Monoclinic Ba2Ga2O5 from first principles

Ba2Ga2O5 was built from Ba2In2O5 (C2/m) by replacing In by Ga.

How was it computed?
Structure relaxed by r2SCAN in our DFT code. Also run on that structure: the hybrid HSE06 (VASP).

Computing times, on virtual CPUs of a shared AMD EPYC server
Method | k-points | One run
r2SCAN (our DFT code) | 7×7×5 | 77 s on 1 CPU
r2SCAN+D3(BJ)-ATM (our DFT code) | 7×7×5 | 52 s on 1 CPU
Hartree-Fock (VASP) | 4×4×3 | not given
HSE06 (VASP) | 4×4×3 | not given
HSE06+BSE (VASP) | 6×6×4 | not given
One run is the wall time to compute the 9-atom cell from scratch, at fixed geometry with those k-points, plus any analysis of its bands, orbitals and charges, which differs between methods. The time of a method with +BSE in its name includes its semilocal bands and screening, but not the run whose gap it borrows.

For the thermal conductivity, force constants were fitted to randomly displaced supercells, with k-meshes of their own, for the phonons' Boltzmann equation with three-phonon, four-phonon and isotope scattering. The crystal is perfect, ordered and at its 0 K volume, and conduction and scattering by electrons are left out. With r2SCAN or PBEsol, half of about 90 measured crystals came within a fifth and nine in ten within a factor of 2, not counting the softest and most anharmonic, for which no value is given. Heat that tunnels between modes is added, by Wigner's formula. A learned potential lacks long-range dipole forces, and is typically 10 to 25% from DFT.

Where are the atoms?
{"space_group": "C2/m (No. 12)", "abc_angstrom": [10.785, 4.037, 6.368], "angles": [90, 103.08, 90], "sites": [["O", "2a", 0, 0, 0], ["O", "4i", 0.1433, 0, 0.6041], ["O", "4i", 0.3257, 0, 0.0549], ["Ga", "4i", 0.8468, 0, 0.1052], ["Ba", "4i", 0.5994, 0, 0.3255]]}

What is known of its stability?
At 0 K, r2SCAN finds no imaginary vibration at the zone centre.

What does the calculation predict?
Band gap (eV): r2SCAN gives 3.54, HSE06 gives 4.53
Formation energy (eV/atom): r2SCAN gives −2.453
Volume per atom (Å³): r2SCAN gives 15.00
Mean lattice thermal conductivity at 300 K (W/(m K)): r2SCAN gives 2.92

In r2SCAN the gap is direct; the valence edge is mainly O p; the conduction edge is mainly Ba s, O s and Ga s. Hartree-Fock typically makes a semiconductor's gap 5.9 eV too wide. Hartree-Fock in the program VASP disagrees on the band gap, giving 12.93 eV. Excitons were added by the Bethe-Salpeter equation (HSE06+BSE, in VASP), on r2SCAN bands moved rigidly to the gap of HSE06. The equation's k-mesh and limited bands can put its refractive index 5% off, or 10% near the absorption edge. HSE06's gap is often 1 to 3 eV too narrow in a wide-gap crystal, and about 1 eV in a thin film, which puts the excitons too low by as much, and an index up to 15% too high. In HSE06+BSE, the mean refractive index at 589 nm is 2.04.